Magnetic moments of La3YMn4Si4 (P4mm)

The starting structure is Materials Project mp-1223332.

Method
VASP relaxed the atoms and the lattice in PBE, with PBE PAW potentials (Si, Mn_pv, Y_sv, La), a 520 eV cutoff, Gaussian smearing of 0.1 eV and 7×7×2 k-points along the computed cell's own vectors. The spins are collinear and spin–orbit coupling is left out, so no moment has an orbital part. An atom's moment is the part within a sphere round it, so the atoms' moments needn't add up to the cell's. In a test, such moments on V to Ni lay typically 0.2 to 0.4 μB from measured ordered moments. In a test, a search of spin orders like the one below ended with antiparallel spins for three in four known antiferromagnets, and with parallel ones for seven in eight ferromagnets.

Computing times, on virtual CPUs of a shared Intel Xeon server
Method | k-points | Work | Runs | Total CPU time
PBE (VASP) | 7×7×2 | 1 cell of 12 atoms, relaxed | 11 | 7 h
A total includes any relaxation, mostly from another method's geometry, and further runs for band edges, spin states, other properties or references, whose cells and meshes can differ.

The PBE formation energy is against the pure elements, each relaxed by the same method, and has no fitted corrections. In a test on known compounds, such values lay typically 0.05 eV per atom from measured enthalpies, and over 0.18 in one case of ten. It doesn't show whether the crystal is stable against other compounds.

Results
Property | Method and value
Net spin moment of the 12-atom cell | PBE gives 7.66 μB
Formation energy | PBE gives −0.511 eV/atom
Volume | PBE gives 20.45 Å³ per atom

In PBE the state given has parallel spins, and no gap or one of under 0.1 eV. Its spins started with sizes of 4 μB on Mn. The crystal was first relaxed from a start with parallel spins, and two other patterns of signs were then tried at that geometry. The first state is the one given. The nearest other had antiparallel spins that cancel, and lay 2 meV per atom of Mn above it. So small a difference leaves the true order open. The relaxation kept the symmetry of the atoms and their starting spins. Any distortions of under 0.02 Å were then averaged out.

Structure
The crystal is tetragonal (P4mm). Its 12-atom cell in POSCAR format:
La3YMn4Si4
1.0
3.9752 0 0
0 3.9752 0
0 0 15.5327
Si Mn Y La
4 4 1 3
Direct
0.5 0.5 0.4072
0.5 0.5 0.9204
0 0 0.0988
0 0 0.5816
0.5 0 0.0083
0.5 0 0.4946
0 0.5 0.0083
0 0.5 0.4946
0.5 0.5 0.1547
0.5 0.5 0.6569
0 0 0.3298
0 0 0.8446

Spin moments in μB, in the same order of atoms:
PBE: −0.07 −0.07 −0.07 −0.07 1.98 2.00 1.98 2.00 −0.04 −0.01 −0.01 −0.02